Relaxed structures: Sc2AlN3

In Sc2AlN3, every Al atom was replaced by B, Ga or In. Each began in the structure of Sc2AlN3, and the atoms and the lattice relaxed within its symmetry.

Sc2AlN3 (P4/mmm), relaxed in PBEsol:
{"group": "P4/mmm", "cell": {"a": 3.088, "c": 13.016}, "sites": [["Al", "2h", 0.5, 0.5, 0.1633], ["N", "1b", 0, 0, 0.5], ["N", "1c", 0.5, 0.5, 0], ["N", "2g", 0, 0, 0.1635], ["N", "2h", 0.5, 0.5, 0.3237], ["Sc", "1a", 0, 0, 0], ["Sc", "1d", 0.5, 0.5, 0.5], ["Sc", "2g", 0, 0, 0.3263]]}

Sc2BN3 (P4/mmm), unstable to distortion according to a learned potential, relaxed in r2SCAN:
{"group": "P4/mmm", "cell": {"a": 3.115, "c": 12.836}, "sites": [["B", "2h", 0.5, 0.5, 0.2012], ["N", "1b", 0, 0, 0.5], ["N", "1c", 0.5, 0.5, 0], ["N", "2g", 0, 0, 0.1687], ["N", "2h", 0.5, 0.5, 0.3163], ["Sc", "1a", 0, 0, 0], ["Sc", "1d", 0.5, 0.5, 0.5], ["Sc", "2g", 0, 0, 0.3193]]}

Sc2GaN3 (P4/mmm), unstable to distortion according to a learned potential, relaxed in PBEsol:
{"group": "P4/mmm", "cell": {"a": 3.116, "c": 13.185}, "sites": [["Ga", "2h", 0.5, 0.5, 0.1653], ["N", "1b", 0, 0, 0.5], ["N", "1c", 0.5, 0.5, 0], ["N", "2g", 0, 0, 0.1649], ["N", "2h", 0.5, 0.5, 0.3293], ["Sc", "1a", 0, 0, 0], ["Sc", "1d", 0.5, 0.5, 0.5], ["Sc", "2g", 0, 0, 0.3283]]}

Sc2GaN3 (P4/mmm), unstable to distortion according to a learned potential, relaxed in r2SCAN:
{"group": "P4/mmm", "cell": {"a": 3.134, "c": 13.221}, "sites": [["Ga", "2h", 0.5, 0.5, 0.1648], ["N", "1b", 0, 0, 0.5], ["N", "1c", 0.5, 0.5, 0], ["N", "2g", 0, 0, 0.1645], ["N", "2h", 0.5, 0.5, 0.328], ["Sc", "1a", 0, 0, 0], ["Sc", "1d", 0.5, 0.5, 0.5], ["Sc", "2g", 0, 0, 0.3273]]}

Sc2InN3 (P4/mmm), relaxed in PBEsol:
{"group": "P4/mmm", "cell": {"a": 3.197, "c": 13.685}, "sites": [["In", "2h", 0.5, 0.5, 0.1694], ["N", "1b", 0, 0, 0.5], ["N", "1c", 0.5, 0.5, 0], ["N", "2g", 0, 0, 0.1687], ["N", "2h", 0.5, 0.5, 0.3403], ["Sc", "1a", 0, 0, 0], ["Sc", "1d", 0.5, 0.5, 0.5], ["Sc", "2g", 0, 0, 0.3371]]}

Sc2GaN3 (P4/mmm), held on the lattice of Sc2AlN3, relaxed in PBEsol:
{"group": "P4/mmm", "cell": {"a": 3.088, "c": 13.015}, "sites": [["Ga", "2h", 0.5, 0.5, 0.1652], ["N", "1b", 0, 0, 0.5], ["N", "1c", 0.5, 0.5, 0], ["N", "2g", 0, 0, 0.1649], ["N", "2h", 0.5, 0.5, 0.3293], ["Sc", "1a", 0, 0, 0], ["Sc", "1d", 0.5, 0.5, 0.5], ["Sc", "2g", 0, 0, 0.3285]]}

Sc2GaN3 (P4/mmm), held on the lattice of Sc2AlN3, relaxed in r2SCAN:
{"group": "P4/mmm", "cell": {"a": 3.104, "c": 13.054}, "sites": [["Ga", "2h", 0.5, 0.5, 0.1648], ["N", "1b", 0, 0, 0.5], ["N", "1c", 0.5, 0.5, 0], ["N", "2g", 0, 0, 0.1645], ["N", "2h", 0.5, 0.5, 0.3282], ["Sc", "1a", 0, 0, 0], ["Sc", "1d", 0.5, 0.5, 0.5], ["Sc", "2g", 0, 0, 0.3277]]}
